Relaxed structures: LiAgCu4Ga2S8

Biaxial strain was applied to LiAgCu4Ga2S8 in the (010) plane. Positive strain is tensile. Indices refer to the conventional cell of the ordered crystal (Amm2). On the tetragonal axes of the simpler crystal in which Li and Ag aren't told apart, (010) is of the type {110}. The atoms and the rest of the lattice relaxed, so that the only stress is the imposed one.

LiAgCu4Ga2S8 (Amm2), relaxed in r2SCAN (VASP):
{"group": "Amm2", "cell": {"a": 7.636, "b": 7.657, "c": 10.333}, "sites": [["Ag", "2b", 0.5, 0, 0.5021], ["Cu", "8f", 0.2479, 0.2492, 0.7502], ["Ga", "2a", 0, 0, 0.5039], ["Ga", "2b", 0.5, 0, 0.9948], ["Li", "2a", 0, 0, 0.0006], ["S", "4c", 0.2354, 0, 0.3651], ["S", "4c", 0.257, 0, 0.8696], ["S", "4d", 0, 0.2421, 0.6298], ["S", "4e", 0.5, 0.2339, 0.1344]]}

LiAgCu4Ga2S8 (Amm2), -2% biaxial strain in the (010) plane, relaxed in r2SCAN (VASP):
{"group": "Amm2", "cell": {"a": 7.483, "b": 7.817, "c": 10.129}, "sites": [["Ag", "2b", 0.5, 0, 0.5071], ["Cu", "8f", 0.2478, 0.2493, 0.7525], ["Ga", "2a", 0, 0, 0.5047], ["Ga", "2b", 0.5, 0, 0.9953], ["Li", "2a", 0, 0, 0.003], ["S", "4c", 0.2366, 0, 0.3625], ["S", "4c", 0.2545, 0, 0.8674], ["S", "4d", 0, 0.2413, 0.6273], ["S", "4e", 0.5, 0.2331, 0.1327]]}

LiAgCu4Ga2S8 (Amm2), -2% biaxial strain in the (010) plane, relaxed in PBEsol (VASP):
{"group": "Amm2", "cell": {"a": 7.426, "b": 7.753, "c": 10.083}, "sites": [["Ag", "2b", 0.5, 0, 0.5053], ["Cu", "8f", 0.2478, 0.2483, 0.7526], ["Ga", "2a", 0, 0, 0.5041], ["Ga", "2b", 0.5, 0, 0.996], ["Li", "2a", 0, 0, 0.005], ["S", "4c", 0.2385, 0, 0.3613], ["S", "4c", 0.2528, 0, 0.8674], ["S", "4d", 0, 0.2421, 0.628], ["S", "4e", 0.5, 0.2362, 0.133]]}

LiAgCu4Ga2S8 (Amm2), -1% biaxial strain in the (010) plane, relaxed in r2SCAN (VASP):
{"group": "Amm2", "cell": {"a": 7.559, "b": 7.737, "c": 10.233}, "sites": [["Ag", "2b", 0.5, 0, 0.5047], ["Cu", "8f", 0.2478, 0.2493, 0.7513], ["Ga", "2a", 0, 0, 0.5043], ["Ga", "2b", 0.5, 0, 0.995], ["Li", "2a", 0, 0, 0.0015], ["S", "4c", 0.236, 0, 0.3639], ["S", "4c", 0.2558, 0, 0.8685], ["S", "4d", 0, 0.2418, 0.6286], ["S", "4e", 0.5, 0.2335, 0.1337]]}

LiAgCu4Ga2S8 (Amm2), -1% biaxial strain in the (010) plane, relaxed in PBEsol (VASP):
{"group": "Amm2", "cell": {"a": 7.501, "b": 7.669, "c": 10.186}, "sites": [["Ag", "2b", 0.5, 0, 0.5037], ["Cu", "8f", 0.2482, 0.2489, 0.7513], ["Ga", "2a", 0, 0, 0.5044], ["Ga", "2b", 0.5, 0, 0.9954], ["Li", "2a", 0, 0, 0.0018], ["S", "4c", 0.2381, 0, 0.3633], ["S", "4c", 0.2545, 0, 0.8679], ["S", "4d", 0, 0.2432, 0.6296], ["S", "4e", 0.5, 0.2361, 0.1339]]}

LiAgCu4Ga2S8 (Amm2), +1% biaxial strain in the (010) plane, relaxed in r2SCAN (VASP):
{"group": "Amm2", "cell": {"a": 7.712, "b": 7.565, "c": 10.439}, "sites": [["Ag", "2b", 0.5, 0, 0.5002], ["Cu", "8f", 0.2479, 0.25, 0.7493], ["Ga", "2a", 0, 0, 0.505], ["Ga", "2b", 0.5, 0, 0.9948], ["Li", "2a", 0, 0, 0.9955], ["S", "4c", 0.2345, 0, 0.3674], ["S", "4c", 0.2591, 0, 0.87], ["S", "4d", 0, 0.244, 0.6309], ["S", "4e", 0.5, 0.234, 0.1354]]}

LiAgCu4Ga2S8 (Amm2), +1% biaxial strain in the (010) plane, relaxed in PBEsol (VASP):
{"group": "Amm2", "cell": {"a": 7.653, "b": 7.497, "c": 10.391}, "sites": [["Ag", "2b", 0.5, 0, 0.4999], ["Cu", "8f", 0.2486, 0.2498, 0.749], ["Ga", "2a", 0, 0, 0.505], ["Ga", "2b", 0.5, 0, 0.9945], ["Li", "2a", 0, 0, 0.9964], ["S", "4c", 0.237, 0, 0.367], ["S", "4c", 0.2577, 0, 0.8692], ["S", "4d", 0, 0.2454, 0.6323], ["S", "4e", 0.5, 0.2362, 0.1356]]}

LiAgCu4Ga2S8 (Amm2), +2% biaxial strain in the (010) plane, relaxed in r2SCAN (VASP):
{"group": "Amm2", "cell": {"a": 7.788, "b": 7.48, "c": 10.543}, "sites": [["Ag", "2b", 0.5, 0, 0.4973], ["Cu", "8f", 0.2484, 0.2499, 0.2482], ["Ga", "2a", 0, 0, 0.5052], ["Ga", "2b", 0.5, 0, 0.9945], ["Li", "2a", 0, 0, 0.9949], ["S", "4c", 0.2336, 0, 0.3686], ["S", "4c", 0.2602, 0, 0.871], ["S", "4d", 0, 0.2447, 0.6322], ["S", "4e", 0.5, 0.2346, 0.1358]]}

LiAgCu4Ga2S8 (Amm2), +2% biaxial strain in the (010) plane, relaxed in PBEsol (VASP):
{"group": "Amm2", "cell": {"a": 7.729, "b": 7.41, "c": 10.494}, "sites": [["Ag", "2b", 0.5, 0, 0.4979], ["Cu", "8f", 0.2487, 0.2498, 0.248], ["Ga", "2a", 0, 0, 0.5053], ["Ga", "2b", 0.5, 0, 0.9942], ["Li", "2a", 0, 0, 0.994], ["S", "4c", 0.2363, 0, 0.3687], ["S", "4c", 0.2592, 0, 0.8699], ["S", "4d", 0, 0.2465, 0.6334], ["S", "4e", 0.5, 0.2364, 0.1363]]}

LiAgCu4Ga2S8 (Amm2), +2% biaxial strain in the (010) plane, other dimensions held, relaxed in r2SCAN (VASP):
{"group": "Amm2", "cell": {"a": 7.788, "b": 7.656, "c": 10.543}, "sites": [["Ag", "2b", 0.5, 0, 0.5003], ["Cu", "8f", 0.2487, 0.2497, 0.2495], ["Ga", "2a", 0, 0, 0.5051], ["Ga", "2b", 0.5, 0, 0.9948], ["Li", "2a", 0, 0, 0.9959], ["S", "4c", 0.234, 0, 0.3676], ["S", "4c", 0.2611, 0, 0.8692], ["S", "4d", 0, 0.2417, 0.6317], ["S", "4e", 0.5, 0.2334, 0.1345]]}

LiAgCu4Ga2S8 (Amm2), +2% biaxial strain in the (010) plane, other dimensions held, relaxed in PBEsol (VASP):
{"group": "Amm2", "cell": {"a": 7.729, "b": 7.584, "c": 10.494}, "sites": [["Ag", "2b", 0.5, 0, 0.5004], ["Cu", "8f", 0.249, 0.2498, 0.2492], ["Ga", "2a", 0, 0, 0.505], ["Ga", "2b", 0.5, 0, 0.9944], ["Li", "2a", 0, 0, 0.9967], ["S", "4c", 0.2368, 0, 0.3673], ["S", "4c", 0.2598, 0, 0.8681], ["S", "4d", 0, 0.243, 0.6333], ["S", "4e", 0.5, 0.2357, 0.1349]]}
